Relaxed structures: YPt4GaAl2

In YPt4GaAl2, one Ga atom in 4 was replaced by Si, Zn or Pb. All runs used one cell of 32 atoms, in which the atoms and the lattice relaxed.

YPt4GaAl2 (R-3m), relaxed in HSE06:
{"group": "R-3m", "cell": {"a": 4.244, "c": 25.987}, "sites": [["Al", "6c", 0, 0, 0.2448], ["Ga", "3b", 0, 0, 0.5], ["Pt", "6c", 0, 0, 0.1348], ["Pt", "6c", 0, 0, 0.4036], ["Y", "3a", 0, 0, 0]]}

Si substituting for Ga in YPt4GaAl2 (R-3m), 1 in 4, relaxed in r2SCAN:
{"group": "R-3m", "cell": {"a": 8.496, "c": 25.884}, "sites": [["Al", "6c", 0, 0, 0.2565], ["Al", "18h", 0.0022, 0.5011, 0.2553], ["Ga", "9e", 0, 0.5, 0], ["Pt", "6c", 0, 0, 0.0945], ["Pt", "6c", 0, 0, 0.3642], ["Pt", "18h", 0.001, 0.5005, 0.9031], ["Pt", "18h", 0.0067, 0.5034, 0.6355], ["Si", "3a", 0, 0, 0], ["Y", "3b", 0, 0, 0.5], ["Y", "9d", 0, 0.5, 0.5]]}

Si substituting for Ga in YPt4GaAl2 (R-3m), 1 in 4, relaxed in PBEsol:
{"group": "R-3m", "cell": {"a": 8.495, "c": 25.439}, "sites": [["Al", "6c", 0, 0, 0.2447], ["Al", "18h", 0.0022, 0.5011, 0.754], ["Ga", "9d", 0, 0.5, 0.5], ["Pt", "6c", 0, 0, 0.135], ["Pt", "6c", 0, 0, 0.4046], ["Pt", "18h", 0.0011, 0.5006, 0.4021], ["Pt", "18h", 0.0065, 0.5032, 0.1349], ["Si", "3b", 0, 0, 0.5], ["Y", "3a", 0, 0, 0], ["Y", "9e", 0, 0.5, 0]]}

Si substituting for Ga in YPt4GaAl2 (R-3m), 1 in 4, relaxed in HSE06:
{"group": "R-3m", "cell": {"a": 8.484, "c": 25.9}, "sites": [["Al", "6c", 0, 0, 0.2444], ["Al", "18h", 0.0022, 0.5011, 0.7542], ["Ga", "9d", 0, 0.5, 0.5], ["Pt", "6c", 0, 0, 0.1357], ["Pt", "6c", 0, 0, 0.4061], ["Pt", "18h", 0.0011, 0.5006, 0.4036], ["Pt", "18h", 0.007, 0.5035, 0.1354], ["Si", "3b", 0, 0, 0.5], ["Y", "3a", 0, 0, 0], ["Y", "9e", 0, 0.5, 0]]}

Zn substituting for Ga in YPt4GaAl2 (R-3m), 1 in 4, relaxed in r2SCAN:
{"group": "R-3m", "cell": {"a": 8.505, "c": 25.835}, "sites": [["Al", "6c", 0, 0, 0.2565], ["Al", "18h", 0.002, 0.501, 0.7428], ["Ga", "9e", 0, 0.5, 0], ["Pt", "6c", 0, 0, 0.0975], ["Pt", "6c", 0, 0, 0.366], ["Pt", "18h", 0.0004, 0.5002, 0.0971], ["Pt", "18h", 0.0017, 0.5008, 0.3654], ["Y", "3b", 0, 0, 0.5], ["Y", "9d", 0, 0.5, 0.5], ["Zn", "3a", 0, 0, 0]]}

Zn substituting for Ga in YPt4GaAl2 (R-3m), 1 in 4, relaxed in PBEsol:
{"group": "R-3m", "cell": {"a": 8.501, "c": 25.406}, "sites": [["Al", "6c", 0, 0, 0.2449], ["Al", "18h", 0.002, 0.501, 0.2441], ["Ga", "9d", 0, 0.5, 0.5], ["Pt", "6c", 0, 0, 0.1335], ["Pt", "6c", 0, 0, 0.4016], ["Pt", "18h", 0.0004, 0.5002, 0.598], ["Pt", "18h", 0.0014, 0.5007, 0.8661], ["Y", "3a", 0, 0, 0], ["Y", "9e", 0, 0.5, 0], ["Zn", "3b", 0, 0, 0.5]]}

Zn substituting for Ga in YPt4GaAl2 (R-3m), 1 in 4, relaxed in HSE06:
{"group": "R-3m", "cell": {"a": 8.503, "c": 25.8}, "sites": [["Al", "6c", 0, 0, 0.2447], ["Al", "18h", 0.0021, 0.5011, 0.2437], ["Ga", "9d", 0, 0.5, 0.5], ["Pt", "6c", 0, 0, 0.1339], ["Pt", "6c", 0, 0, 0.4027], ["Pt", "18h", 0.0004, 0.5002, 0.5967], ["Pt", "18h", 0.0022, 0.5011, 0.8656], ["Y", "3a", 0, 0, 0], ["Y", "9e", 0, 0.5, 0], ["Zn", "3b", 0, 0, 0.5]]}

Pb substituting for Ga in YPt4GaAl2 (R-3m), 1 in 4, relaxed in r2SCAN:
{"group": "R-3m", "cell": {"a": 8.546, "c": 26.226}, "sites": [["Al", "6c", 0, 0, 0.2529], ["Al", "18h", 0.0027, 0.5013, 0.2536], ["Ga", "9e", 0, 0.5, 0], ["Pb", "3a", 0, 0, 0], ["Pt", "6c", 0, 0, 0.1022], ["Pt", "6c", 0, 0, 0.3656], ["Pt", "18h", 0.0022, 0.5011, 0.0973], ["Pt", "18h", 0.0146, 0.5073, 0.3684], ["Y", "3b", 0, 0, 0.5], ["Y", "9d", 0, 0.5, 0.5]]}

Pb substituting for Ga in YPt4GaAl2 (R-3m), 1 in 4, relaxed in PBEsol:
{"group": "R-3m", "cell": {"a": 8.546, "c": 25.747}, "sites": [["Al", "6c", 0, 0, 0.2512], ["Al", "18h", 0.0022, 0.5011, 0.2527], ["Ga", "9e", 0, 0.5, 0], ["Pb", "3a", 0, 0, 0], ["Pt", "6c", 0, 0, 0.1036], ["Pt", "6c", 0, 0, 0.3661], ["Pt", "18h", 0.0024, 0.5012, 0.0982], ["Pt", "18h", 0.0146, 0.5073, 0.3692], ["Y", "3b", 0, 0, 0.5], ["Y", "9d", 0, 0.5, 0.5]]}

Pb substituting for Ga in YPt4GaAl2 (R-3m), 1 in 4, relaxed in HSE06:
{"group": "R-3m", "cell": {"a": 8.535, "c": 26.235}, "sites": [["Al", "6c", 0, 0, 0.2524], ["Al", "18h", 0.0027, 0.5013, 0.2523], ["Ga", "9e", 0, 0.5, 0], ["Pb", "3a", 0, 0, 0], ["Pt", "6c", 0, 0, 0.1016], ["Pt", "6c", 0, 0, 0.3654], ["Pt", "18h", 0.002, 0.501, 0.0968], ["Pt", "18h", 0.0133, 0.5067, 0.3685], ["Y", "3b", 0, 0, 0.5], ["Y", "9d", 0, 0.5, 0.5]]}
